Relaxed structures: Mn3Sb

Films of Mn3Sb with (111) faces were cut to different thicknesses. Each has the bulk's composition, and bare surfaces. The in-plane lattice was held at the bulk's, and all atoms relaxed.

Mn3Sb (Pm-3m), spin-polarized, relaxed in r2SCAN:
{"group": "Pm-3m", "cell": {"a": 4.063}, "sites": [["Mn", "3c", 0, 0.5, 0.5], ["Sb", "1a", 0, 0, 0]]}

Mn3Sb (Pm-3m), spin-polarized, relaxed in r2SCAN+rVV10:
{"group": "Pm-3m", "cell": {"a": 4.033}, "sites": [["Mn", "3c", 0, 0.5, 0.5], ["Sb", "1a", 0, 0, 0]]}

The (111) surface of Mn3Sb (Pm-3m), 4.3 Å film, spin-polarized, relaxed in r2SCAN:
8
Lattice="5.3805 0 0 -2.6903 4.6597 0 0 0 15.169" pbc="T T F"
Sb 2.69 1.553 6.1
Mn 0 1.585 6.484
Mn -1.318 3.867 6.484
Mn 1.318 3.867 6.484
Mn 1.373 0.793 8.685
Mn 4.008 0.793 8.685
Mn 2.69 3.075 8.685
Sb 0 3.106 9.069

The (111) surface of Mn3Sb (Pm-3m), 4.3 Å film, spin-polarized, relaxed in PBEsol:
8
Lattice="5.3127 0 0 -2.6564 4.601 0 0 0 15.169" pbc="T T F"
Sb 2.656 1.534 6.083
Mn 0 1.576 6.704
Mn -1.292 3.813 6.704
Mn 1.292 3.813 6.704
Mn 1.365 0.788 8.465
Mn 3.948 0.788 8.465
Mn 2.656 3.025 8.465
Sb 0 3.067 9.086

The (111) surface of Mn3Sb (Pm-3m), 4.3 Å film, spin-polarized, relaxed in r2SCAN+rVV10:
8
Lattice="5.703 0 0 -2.8515 4.939 0 0 0 15.169" pbc="T T F"
Sb 2.852 1.646 6.286
Mn 0 1.66 6.428
Mn -1.414 4.109 6.428
Mn 1.414 4.109 6.428
Mn 1.438 0.83 8.741
Mn 4.265 0.83 8.741
Mn 2.852 3.279 8.741
Sb 0 3.293 8.883

The (111) surface of Mn3Sb (Pm-3m), 6.5 Å film, spin-polarized, relaxed in r2SCAN:
12
Lattice="5.3805 0 0 -2.6903 4.6597 0 0 0 17.338" pbc="T T F"
Sb 2.69 1.553 6.067
Mn 0 1.53 6.313
Mn -1.365 3.895 6.313
Mn 1.365 3.895 6.313
Mn 1.345 0.777 8.669
Mn 4.035 0.777 8.669
Sb 0 3.106 8.669
Mn 2.69 3.106 8.669
Mn 2.69 0.023 11.025
Mn 1.365 2.318 11.025
Mn 4.016 2.318 11.025
Sb 0 0 11.271

The (111) surface of Mn3Sb (Pm-3m), 6.5 Å film, spin-polarized, relaxed in PBEsol:
12
Lattice="5.3127 0 0 -2.6564 4.601 0 0 0 17.338" pbc="T T F"
Sb 2.656 1.534 6.322
Mn 0 1.404 6.649
Mn -1.441 3.899 6.649
Mn 1.441 3.899 6.649
Mn 1.328 0.767 8.669
Mn 3.985 0.767 8.669
Sb 0 3.067 8.669
Mn 2.656 3.067 8.669
Mn 2.656 0.13 10.689
Mn 1.441 2.236 10.689
Mn 3.872 2.236 10.689
Sb 0 0 11.016

The (111) surface of Mn3Sb (Pm-3m), 6.5 Å film, spin-polarized, relaxed in r2SCAN+rVV10:
12
Lattice="5.703 0 0 -2.8515 4.939 0 0 0 17.338" pbc="T T F"
Sb 2.852 1.646 6.241
Mn 0 1.613 6.309
Mn -1.454 4.132 6.309
Mn 1.454 4.132 6.309
Mn 1.426 0.823 8.669
Mn 4.277 0.823 8.669
Sb 0 3.293 8.669
Mn 2.852 3.293 8.669
Mn 2.852 0.033 11.029
Mn 1.454 2.453 11.029
Mn 4.249 2.453 11.029
Sb 0 0 11.097

The (111) surface of Mn3Sb (Pm-3m), 8.7 Å film, spin-polarized, relaxed in r2SCAN:
16
Lattice="5.3805 0 0 -2.6903 4.6597 0 0 0 19.507" pbc="T T F"
Sb 2.69 1.553 5.812
Mn 0 1.534 6.201
Mn -1.362 3.893 6.201
Mn 1.362 3.893 6.201
Mn 1.362 0.786 8.564
Mn 4.018 0.786 8.564
Sb 0 3.106 8.597
Mn 2.69 3.087 8.564
Sb 0 0 10.91
Mn 2.69 0.02 10.943
Mn 1.362 2.32 10.943
Mn 4.018 2.32 10.943
Mn 0 1.573 13.306
Mn -1.328 3.873 13.306
Mn 1.328 3.873 13.306
Sb 2.69 1.553 13.695

The (111) surface of Mn3Sb (Pm-3m), 8.7 Å film, spin-polarized, relaxed in PBEsol:
16
Lattice="5.3127 0 0 -2.6564 4.601 0 0 0 19.507" pbc="T T F"
Sb 2.656 1.534 6.235
Mn 0 1.475 6.628
Mn -1.379 3.864 6.628
Mn 1.379 3.864 6.628
Mn 1.367 0.789 8.646
Mn 3.946 0.789 8.646
Mn 2.656 3.023 8.646
Sb 0 3.067 8.756
Sb 0 0 10.751
Mn 2.656 0.045 10.861
Mn 1.367 2.278 10.861
Mn 3.946 2.278 10.861
Mn 0 1.592 12.879
Mn -1.277 3.805 12.879
Mn 1.277 3.805 12.879
Sb 2.656 1.534 13.272

The (111) surface of Mn3Sb (Pm-3m), 8.7 Å film, spin-polarized, relaxed in r2SCAN+rVV10:
16
Lattice="5.703 0 0 -2.8515 4.939 0 0 0 19.507" pbc="T T F"
Sb 2.852 1.646 6.111
Mn 0 1.621 6.216
Mn -1.448 4.128 6.216
Mn 1.448 4.128 6.216
Mn 1.434 0.828 8.583
Mn 4.269 0.828 8.583
Sb 0 3.293 8.6
Mn 2.852 3.283 8.583
Sb 0 0 10.907
Mn 2.852 0.01 10.924
Mn 1.434 2.464 10.924
Mn 4.269 2.464 10.924
Mn 0 1.672 13.291
Mn -1.404 4.103 13.291
Mn 1.404 4.103 13.291
Sb 2.852 1.646 13.396
